Relaxed structures: SnMoS4

In a sheet of SnMoS4, every Mo atom was replaced by W or Re. Each began in the structure of SnMoS4, and the atoms and the in-plane lattice relaxed within its symmetry.

A sheet of SnWS4, relaxed in PBE (VASP):
6
Lattice="6.3956 0 0 0 3.3607 0 0 0 16.1446" pbc="T T F"
S 2.474 0 6.502
S 5.181 1.68 6.547
W 4.276 0 8.072
Sn 1.118 1.68 8.072
S 2.474 0 9.642
S 5.181 1.68 9.598
